Relaxed structures: ZrW2MoN2

Films of ZrW2MoN2 with (110) faces were cut to different thicknesses. Each has the bulk's composition, and bare surfaces. The in-plane lattice was held at the bulk's, and all atoms relaxed.

ZrW2MoN2 (P4mm), relaxed in r2SCAN+rVV10:
{"group": "P4mm", "cell": {"a": 3.029, "c": 8.377}, "sites": [["Mo", "1a", 0, 0, 0.1302], ["N", "1a", 0, 0, 0.3848], ["N", "1b", 0.5, 0.5, 0.6028], ["W", "1a", 0, 0, 0.6528], ["W", "1b", 0.5, 0.5, 0.3392], ["Zr", "1b", 0.5, 0.5, 0.8902]]}

The (110) surface of ZrW2MoN2 (P4mm), 4.3 Å film, relaxed in r2SCAN:
12
Lattice="8.4127 0 0 0 4.2901 0 0 0 15.1353" pbc="T T F"
Zr 0.987 0 6.317
N 3.134 0 6.313
N 5.354 2.145 6.333
W 5.198 0 6.642
W 3.232 2.145 6.686
Mo 7.333 2.145 6.799
Mo 7.333 0 8.336
W 3.232 0 8.449
W 5.198 2.145 8.494
N 5.354 0 8.803
Zr 0.987 2.145 8.819
N 3.134 2.145 8.822

The (110) surface of ZrW2MoN2 (P4mm), 4.3 Å film, relaxed in PBEsol:
12
Lattice="8.3199 0 0 0 4.2722 0 0 0 15.1353" pbc="T T F"
Zr 0.956 0 6.322
N 3.098 0 6.334
N 5.295 2.136 6.36
W 5.154 0 6.631
W 3.186 2.136 6.674
Mo 7.272 2.136 6.791
Mo 7.272 0 8.345
W 3.186 0 8.461
W 5.154 2.136 8.504
N 5.295 0 8.775
Zr 0.956 2.136 8.813
N 3.098 2.136 8.802

The (110) surface of ZrW2MoN2 (P4mm), 4.3 Å film, relaxed in r2SCAN+rVV10:
12
Lattice="8.3762 0 0 0 4.2835 0 0 0 15.1353" pbc="T T F"
Zr 0.973 0 6.303
N 3.121 0 6.315
N 5.331 2.142 6.334
W 5.182 0 6.638
W 3.213 2.142 6.685
Mo 7.31 2.142 6.792
Mo 7.31 0 8.343
W 3.213 0 8.45
W 5.182 2.142 8.497
N 5.331 0 8.801
Zr 0.973 2.142 8.832
N 3.121 2.142 8.82

The (110) surface of ZrW2MoN2 (P4mm), 6.4 Å film, relaxed in r2SCAN:
18
Lattice="8.4127 0 0 0 4.2901 0 0 0 17.2707" pbc="T T F"
Zr 0.968 0 6.272
N 5.203 2.145 6.375
Mo 7.301 2.145 6.442
N 3.293 0 6.511
W 5.588 0 6.627
W 3.046 2.145 6.678
W 2.841 0 8.635
N 5.079 0 8.635
Mo 7.29 0 8.635
Zr 0.762 2.145 8.635
N 3.406 2.145 8.635
W 5.539 2.145 8.635
W 5.588 0 10.644
W 3.046 2.145 10.592
N 3.293 0 10.76
Mo 7.301 2.145 10.829
N 5.203 2.145 10.896
Zr 0.968 0 10.998

The (110) surface of ZrW2MoN2 (P4mm), 6.4 Å film, relaxed in PBEsol:
18
Lattice="8.3199 0 0 0 4.2722 0 0 0 17.2707" pbc="T T F"
Zr 0.946 0 6.287
N 5.169 2.136 6.344
N 3.236 0 6.489
Mo 7.225 2.136 6.474
W 5.489 0 6.624
W 3.055 2.136 6.68
W 2.82 0 8.635
N 5.022 0 8.635
Mo 7.223 0 8.635
Zr 0.784 2.136 8.635
N 3.334 2.136 8.635
W 5.457 2.136 8.635
W 5.489 0 10.647
W 3.055 2.136 10.591
N 3.236 0 10.782
Mo 7.225 2.136 10.797
N 5.169 2.136 10.926
Zr 0.946 0 10.984

The (110) surface of ZrW2MoN2 (P4mm), 6.4 Å film, relaxed in r2SCAN+rVV10:
18
Lattice="8.3762 0 0 0 4.2835 0 0 0 17.2707" pbc="T T F"
Zr 0.958 0 6.263
N 5.18 2.142 6.373
Mo 7.276 2.142 6.445
N 3.279 0 6.513
W 5.564 0 6.627
W 3.033 2.142 6.677
W 2.821 0 8.635
N 5.055 0 8.635
Mo 7.268 0 8.635
Zr 0.765 2.142 8.635
N 3.383 2.142 8.635
W 5.515 2.142 8.635
W 5.564 0 10.644
W 3.033 2.142 10.594
N 3.279 0 10.758
Mo 7.276 2.142 10.825
N 5.18 2.142 10.898
Zr 0.958 0 11.008

The (110) surface of ZrW2MoN2 (P4mm), 8.5 Å film, relaxed in r2SCAN:
24
Lattice="8.4127 0 0 0 4.2901 0 0 0 19.406" pbc="T T F"
Zr 1.032 0 6.208
N 5.236 2.145 6.285
Mo 7.314 2.145 6.411
N 3.347 0 6.478
W 5.59 0 6.638
W 3.195 2.145 6.688
Zr 0.787 2.145 8.534
W 2.805 0 8.558
Mo 7.297 0 8.602
W 5.488 2.145 8.566
N 5.127 0 8.708
N 3.26 2.145 8.697
N 3.26 0 10.709
N 5.127 2.145 10.698
W 5.488 0 10.84
W 2.805 2.145 10.848
Mo 7.297 2.145 10.804
Zr 0.787 0 10.872
W 3.195 0 12.718
W 5.59 2.145 12.768
N 3.347 2.145 12.928
Mo 7.314 0 12.995
N 5.236 0 13.121
Zr 1.032 2.145 13.198

The (110) surface of ZrW2MoN2 (P4mm), 8.5 Å film, relaxed in PBEsol:
24
Lattice="8.3199 0 0 0 4.2722 0 0 0 19.406" pbc="T T F"
Zr 1.004 0 6.24
N 5.22 2.136 6.264
Mo 7.251 2.136 6.439
N 3.285 0 6.458
W 5.486 0 6.646
W 3.188 2.136 6.705
Zr 0.788 2.136 8.548
W 2.789 0 8.557
Mo 7.222 0 8.603
W 5.411 2.136 8.577
N 5.065 0 8.706
N 3.211 2.136 8.712
N 3.211 0 10.694
N 5.065 2.136 10.7
W 5.411 0 10.829
W 2.789 2.136 10.849
Mo 7.222 2.136 10.803
Zr 0.788 0 10.858
W 3.188 0 12.701
W 5.486 2.136 12.759
N 3.285 2.136 12.948
Mo 7.251 0 12.967
N 5.22 0 13.142
Zr 1.004 2.136 13.166

The (110) surface of ZrW2MoN2 (P4mm), 8.5 Å film, relaxed in r2SCAN+rVV10:
24
Lattice="8.3762 0 0 0 4.2835 0 0 0 19.406" pbc="T T F"
Zr 1.016 0 6.206
N 5.209 2.142 6.291
Mo 7.288 2.142 6.407
N 3.331 0 6.486
W 5.568 0 6.641
W 3.168 2.142 6.69
Zr 0.782 2.142 8.536
W 2.791 0 8.565
Mo 7.276 0 8.602
W 5.472 2.142 8.566
N 5.105 0 8.712
N 3.251 2.142 8.699
N 3.251 0 10.707
N 5.105 2.142 10.694
W 5.472 0 10.84
W 2.791 2.142 10.841
Mo 7.276 2.142 10.804
Zr 0.782 0 10.87
W 3.168 0 12.716
W 5.568 2.142 12.765
N 3.331 2.142 12.92
Mo 7.288 0 12.999
N 5.209 0 13.115
Zr 1.016 2.142 13.2
